Relaxed structures: CrIr5

Films of CrIr5 with (110) faces were cut to different thicknesses. Each has the bulk's composition, and bare surfaces. Indices refer to the conventional cell of the ordered crystal (Amm2). On the hexagonal axes of the simpler crystal in which Cr and Ir aren't told apart, (110) is of the type {11-22}. The in-plane lattice was held at the bulk's, and all atoms relaxed.

CrIr5 (Amm2), relaxed in PBEsol:
{"group": "Amm2", "cell": {"a": 4.303, "b": 2.705, "c": 14.045}, "sites": [["Cr", "2a", 0, 0, 0.9999], ["Ir", "2a", 0, 0, 0.3367], ["Ir", "2a", 0, 0, 0.6605], ["Ir", "2b", 0.5, 0, 0.108], ["Ir", "2b", 0.5, 0, 0.4459], ["Ir", "2b", 0.5, 0, 0.777]]}

The (110) surface of CrIr5 (Amm2), 3.4 Å film, spin-polarized, relaxed in PBEsol:
18
Lattice="14.0454 0 0 0 5.0824 0 0 0 15.2902" pbc="T T F"
Ir 2.256 0.718 6.586
Ir 11.727 0.733 6.572
Ir 1.531 3.238 6.583
Ir 10.953 3.225 6.605
Cr 7.05 0.762 6.713
Ir 6.265 3.177 6.658
Ir 4.636 1.44 7.645
Ir 9.274 1.44 7.645
Cr 13.98 1.44 7.645
Ir 3.897 3.981 7.645
Ir 8.563 3.981 7.645
Ir 13.291 3.981 7.645
Cr 7.05 2.118 8.577
Ir 6.265 4.785 8.632
Ir 11.727 2.147 8.719
Ir 2.256 2.162 8.704
Ir 1.531 4.724 8.708
Ir 10.953 4.738 8.685

The (110) surface of CrIr5 (Amm2), 3.4 Å film, spin-polarized, relaxed in r2SCAN (doubtful):
18
Lattice="14.1047 0 0 0 5.0989 0 0 0 15.2902" pbc="T T F"
Cr 7.213 0.692 6.442
Ir 2.25 0.71 6.569
Ir 11.753 0.728 6.566
Ir 1.526 3.246 6.578
Ir 11.017 3.246 6.583
Ir 6.272 3.04 6.799
Ir 4.498 1.445 7.645
Ir 9.368 1.445 7.645
Cr 14.006 1.445 7.645
Ir 3.874 3.994 7.645
Ir 8.623 3.994 7.645
Ir 13.337 3.994 7.645
Ir 6.272 4.948 8.491
Ir 2.25 2.179 8.722
Ir 11.753 2.161 8.724
Ir 1.526 4.742 8.712
Ir 11.017 4.742 8.707
Cr 7.213 2.197 8.848

The (110) surface of CrIr5 (Amm2), 4.6 Å film, spin-polarized, relaxed in PBEsol (doubtful):
24
Lattice="14.0454 0 0 0 5.0824 0 0 0 16.4353" pbc="T T F"
Ir 2.262 0.645 6.637
Ir 1.525 3.138 6.662
Ir 6.272 3.171 6.737
Ir 10.91 3.329 6.728
Cr 7.005 0.723 6.754
Ir 11.793 0.814 6.772
Ir 4.651 1.284 7.439
Ir 9.25 1.446 7.528
Ir 3.892 3.823 7.455
Ir 13.314 3.824 7.537
Ir 8.571 3.986 7.519
Cr 14.042 1.278 7.562
Ir 2.227 2.154 8.907
Cr 7.019 2.322 8.873
Ir 1.548 4.697 8.917
Ir 6.292 4.858 8.898
Ir 11.674 2.316 8.996
Ir 10.914 4.859 8.981
Ir 3.887 0.271 9.708
Ir 13.294 0.429 9.698
Ir 4.77 2.786 9.663
Cr 14.028 2.877 9.682
Ir 8.548 0.462 9.774
Ir 9.285 2.955 9.799

The (110) surface of CrIr5 (Amm2), 5.7 Å film, spin-polarized, relaxed in PBEsol (doubtful):
30
Lattice="14.0454 0 0 0 5.0824 0 0 0 17.5804" pbc="T T F"
Ir 2.271 0.724 6.627
Ir 11.73 0.746 6.633
Ir 1.518 3.216 6.608
Ir 10.91 3.249 6.641
Cr 7.019 0.735 6.727
Ir 6.256 3.182 6.69
Ir 4.673 1.362 7.544
Ir 13.298 3.944 7.545
Ir 9.282 1.407 7.58
Ir 3.895 3.918 7.555
Ir 8.555 3.948 7.583
Cr 14.039 1.395 7.701
Ir 2.278 2.16 8.79
Cr 7.05 2.16 8.79
Ir 11.826 2.16 8.79
Ir 1.497 4.701 8.79
Ir 6.24 4.701 8.79
Ir 10.906 4.701 8.79
Cr 14.039 2.925 9.879
Ir 3.895 0.402 10.025
Ir 8.555 0.372 9.997
Ir 13.298 0.376 10.035
Ir 9.282 2.913 10
Ir 4.673 2.958 10.037
Ir 6.256 1.138 10.89
Ir 10.91 1.071 10.94
Cr 7.019 3.585 10.853
Ir 11.73 3.574 10.948
Ir 1.518 1.104 10.972
Ir 2.271 3.596 10.953

The (110) surface of CrIr5 (Amm2), 5.7 Å film, spin-polarized, relaxed in r2SCAN (doubtful):
30
Lattice="14.1047 0 0 0 5.0989 0 0 0 17.5804" pbc="T T F"
Cr 7.056 0.722 6.606
Ir 11.713 0.7 6.594
Ir 2.331 0.754 6.607
Ir 10.941 3.221 6.641
Ir 1.531 3.276 6.591
Ir 6.276 3.186 6.674
Ir 13.342 3.925 7.427
Cr 14.082 1.348 7.534
Ir 4.676 1.373 7.547
Ir 9.337 1.394 7.599
Ir 3.917 3.923 7.552
Ir 8.591 3.946 7.565
Ir 2.275 2.167 8.79
Cr 7.08 2.167 8.79
Ir 11.911 2.167 8.79
Ir 1.528 4.716 8.79
Ir 6.277 4.716 8.79
Ir 10.993 4.716 8.79
Ir 3.917 0.411 10.028
Ir 8.591 0.388 10.015
Ir 9.337 2.94 9.981
Ir 4.676 2.961 10.034
Cr 14.082 2.986 10.047
Ir 13.342 0.409 10.153
Ir 6.276 1.148 10.907
Ir 10.941 1.113 10.939
Ir 1.531 1.058 10.989
Ir 2.331 3.58 10.973
Cr 7.056 3.612 10.975
Ir 11.713 3.634 10.986

The (110) surface of CrIr5 (Amm2), 6.9 Å film, spin-polarized, relaxed in PBEsol:
36
Lattice="14.0454 0 0 0 5.0824 0 0 0 18.7255" pbc="T T F"
Ir 2.225 0.719 6.646
Cr 7.007 0.766 6.71
Ir 11.769 0.798 6.686
Ir 1.512 3.217 6.653
Ir 6.266 3.208 6.686
Ir 10.947 3.295 6.669
Ir 4.653 1.397 7.516
Ir 3.886 3.938 7.544
Ir 8.569 3.994 7.545
Ir 9.292 1.456 7.56
Ir 13.294 3.926 7.609
Cr 14.039 1.39 7.682
Ir 2.274 2.145 8.836
Cr 7.054 2.223 8.806
Ir 6.239 4.764 8.782
Ir 10.899 4.753 8.832
Ir 11.79 2.2 8.874
Ir 1.493 4.674 8.868
Ir 3.876 0.287 9.893
Ir 13.262 0.276 9.943
Ir 8.515 0.366 9.857
Cr 0.031 2.817 9.919
Ir 4.767 2.84 9.851
Ir 9.296 2.895 9.89
Cr 7.017 3.65 11.043
Ir 6.271 1.114 11.117
Ir 1.547 1.046 11.18
Ir 10.909 1.101 11.181
Ir 2.269 3.583 11.165
Ir 11.675 3.642 11.209
Ir 13.289 1.832 12.04
Ir 4.746 4.241 12.04
Cr 14.029 4.274 12.016
Ir 3.925 1.745 12.057
Ir 8.535 1.823 12.073
Ir 9.247 4.321 12.08

The (110) surface of CrIr5 (Amm2), 6.9 Å film, spin-polarized, relaxed in r2SCAN (doubtful):
36
Lattice="14.1047 0 0 0 5.0989 0 0 0 18.7255" pbc="T T F"
Cr 7.031 0.689 6.529
Ir 11.725 0.725 6.62
Ir 2.296 0.76 6.606
Ir 1.532 3.291 6.602
Ir 10.986 3.253 6.64
Ir 6.311 3.199 6.656
Ir 4.662 1.427 7.528
Cr 14.056 1.351 7.503
Ir 13.338 3.924 7.542
Ir 3.936 3.975 7.546
Ir 9.342 1.427 7.591
Ir 8.619 3.977 7.558
Ir 2.299 2.186 8.791
Cr 7.077 2.223 8.813
Ir 11.836 2.171 8.846
Ir 1.502 4.717 8.829
Ir 10.952 4.729 8.83
Ir 6.268 4.79 8.767
Ir 3.9 0.327 9.896
Ir 8.555 0.339 9.896
Cr 0.024 2.833 9.912
Ir 4.784 2.885 9.88
Ir 9.352 2.871 9.934
Ir 13.32 0.266 9.959
Ir 2.29 3.629 11.135
Ir 1.567 1.079 11.168
Ir 6.285 1.133 11.183
Ir 10.989 1.081 11.18
Ir 11.714 3.629 11.197
Cr 7.004 3.705 11.222
Ir 3.934 1.803 12.086
Ir 8.584 1.765 12.123
Ir 13.364 1.857 12.069
Ir 4.672 4.332 12.106
Ir 9.348 4.296 12.12
Cr 14.084 4.367 12.197
